Relaxed structures: Sb3AsSe3

In Sb3AsSe3, one As atom in 4 was replaced by S or Sn. All runs used one cell of 28 atoms, in which the atoms and the lattice relaxed.

Sb3AsSe3 (R3m), relaxed in r2SCAN (VASP):
{"group": "R3m", "cell": {"a": 10.983, "c": 6.811}, "sites": [["As", "3a", 0, 0, 0.2743], ["Sb", "9b", 0.0879, 0.1757, 0.7542], ["Se", "9b", 0.1073, 0.5536, 0.7913]]}

Sb3AsSe3 (R3m), relaxed in PBEsol (VASP):
{"group": "R3m", "cell": {"a": 10.489, "c": 6.507}, "sites": [["As", "3a", 0, 0, 0.2879], ["Sb", "9b", 0.0922, 0.1844, 0.7425], ["Se", "9b", 0.0944, 0.5472, 0.7986]]}

Sb3AsSe3 (R3m), relaxed in LDA (SIESTA):
{"group": "R3m", "cell": {"a": 10.108, "c": 6.529}, "sites": [["As", "3a", 0, 0, 0.2914], ["Sb", "9b", 0.0961, 0.1921, 0.7409], ["Se", "9b", 0.0833, 0.5417, 0.7989]]}

S substituting for As in Sb3AsSe3 (R3m), 1 in 4, spin-polarized, relaxed in r2SCAN (VASP):
{"group": "R3m", "cell": {"a": 10.973, "c": 26.929}, "sites": [["As", "3a", 0, 0, 0.4297], ["As", "3a", 0, 0, 0.6813], ["As", "3a", 0, 0, 0.9331], ["S", "3a", 0, 0, 0.188], ["Sb", "9b", 0.1758, 0.0879, 0.0646], ["Sb", "9b", 0.1758, 0.0879, 0.5611], ["Sb", "9b", 0.1761, 0.088, 0.8127], ["Sb", "9b", 0.1762, 0.0881, 0.3085], ["Se", "9b", 0.2167, 0.4334, 0.8812], ["Se", "9b", 0.2201, 0.4401, 0.3857], ["Se", "9b", 0.2201, 0.4403, 0.1342], ["Se", "9b", 0.2202, 0.4404, 0.6375]]}

S substituting for As in Sb3AsSe3 (R3m), 1 in 4, spin-polarized, relaxed in PBEsol (VASP):
{"group": "R3m", "cell": {"a": 10.464, "c": 25.673}, "sites": [["As", "3a", 0, 0, 0.0701], ["As", "3a", 0, 0, 0.3217], ["As", "3a", 0, 0, 0.5741], ["S", "3a", 0, 0, 0.8152], ["Sb", "9b", 0.0924, 0.1847, 0.4361], ["Sb", "9b", 0.0924, 0.1848, 0.9319], ["Sb", "9b", 0.0926, 0.1853, 0.6887], ["Sb", "9b", 0.0929, 0.1857, 0.1835], ["Se", "9b", 0.0869, 0.5435, 0.4549], ["Se", "9b", 0.0931, 0.5465, 0.2014], ["Se", "9b", 0.0933, 0.5466, 0.9491], ["Se", "9b", 0.0935, 0.5467, 0.6976]]}

S substituting for As in Sb3AsSe3 (R3m), 1 in 4, spin-polarized, relaxed in LDA (SIESTA) (doubtful):
{"group": "R3m", "cell": {"a": 10.118, "c": 25.66}, "sites": [["As", "3a", 0, 0, 0.0704], ["As", "3a", 0, 0, 0.3227], ["As", "3a", 0, 0, 0.5753], ["S", "3a", 0, 0, 0.8167], ["Sb", "9b", 0.0959, 0.1917, 0.4356], ["Sb", "9b", 0.096, 0.192, 0.9306], ["Sb", "9b", 0.0963, 0.1925, 0.6885], ["Sb", "9b", 0.097, 0.1939, 0.1829], ["Se", "9b", 0.0739, 0.537, 0.4556], ["Se", "9b", 0.082, 0.541, 0.2018], ["Se", "9b", 0.0826, 0.5413, 0.6972], ["Se", "9b", 0.0826, 0.5413, 0.9496]]}

Sn substituting for As in Sb3AsSe3 (R3m), 1 in 4, relaxed in r2SCAN (VASP):
{"group": "R3m", "cell": {"a": 10.751, "c": 28.122}, "sites": [["As", "3a", 0, 0, 0.0656], ["As", "3a", 0, 0, 0.3184], ["As", "3a", 0, 0, 0.5672], ["Sb", "9b", 0.0895, 0.179, 0.9376], ["Sb", "9b", 0.0896, 0.1793, 0.1917], ["Sb", "9b", 0.0902, 0.1804, 0.4404], ["Sb", "9b", 0.0906, 0.1813, 0.6908], ["Se", "9b", 0.0869, 0.5434, 0.445], ["Se", "9b", 0.1029, 0.5514, 0.6947], ["Se", "9b", 0.103, 0.5515, 0.1967], ["Se", "9b", 0.1032, 0.5516, 0.9482], ["Sn", "3a", 0, 0, 0.8244]]}

Sn substituting for As in Sb3AsSe3 (R3m), 1 in 4, relaxed in PBEsol (VASP):
{"group": "R3m", "cell": {"a": 10.32, "c": 26.449}, "sites": [["As", "3a", 0, 0, 0.0712], ["As", "3a", 0, 0, 0.3232], ["As", "3a", 0, 0, 0.5714], ["Sb", "9b", 0.0936, 0.1872, 0.9356], ["Sb", "9b", 0.0939, 0.1878, 0.1884], ["Sb", "9b", 0.0944, 0.1888, 0.685], ["Sb", "9b", 0.0946, 0.1892, 0.4365], ["Se", "9b", 0.0736, 0.5368, 0.4456], ["Se", "9b", 0.0898, 0.5449, 0.699], ["Se", "9b", 0.0899, 0.5449, 0.199], ["Se", "9b", 0.0907, 0.5454, 0.951], ["Sn", "3a", 0, 0, 0.8252]]}

Sn substituting for As in Sb3AsSe3 (R3m), 1 in 4, relaxed in LDA (SIESTA):
{"group": "R3m", "cell": {"a": 9.966, "c": 26.701}, "sites": [["As", "3a", 0, 0, 0.4278], ["As", "3a", 0, 0, 0.6766], ["As", "3a", 0, 0, 0.928], ["Sb", "9b", 0.1947, 0.0974, 0.0644], ["Sb", "9b", 0.1952, 0.0976, 0.8124], ["Sb", "9b", 0.1959, 0.098, 0.3147], ["Sb", "9b", 0.197, 0.0985, 0.5638], ["Se", "9b", 0.199, 0.398, 0.8872], ["Se", "9b", 0.2063, 0.4126, 0.6345], ["Se", "9b", 0.2066, 0.4131, 0.1345], ["Se", "9b", 0.2069, 0.4138, 0.3831], ["Sn", "3a", 0, 0, 0.1729]]}
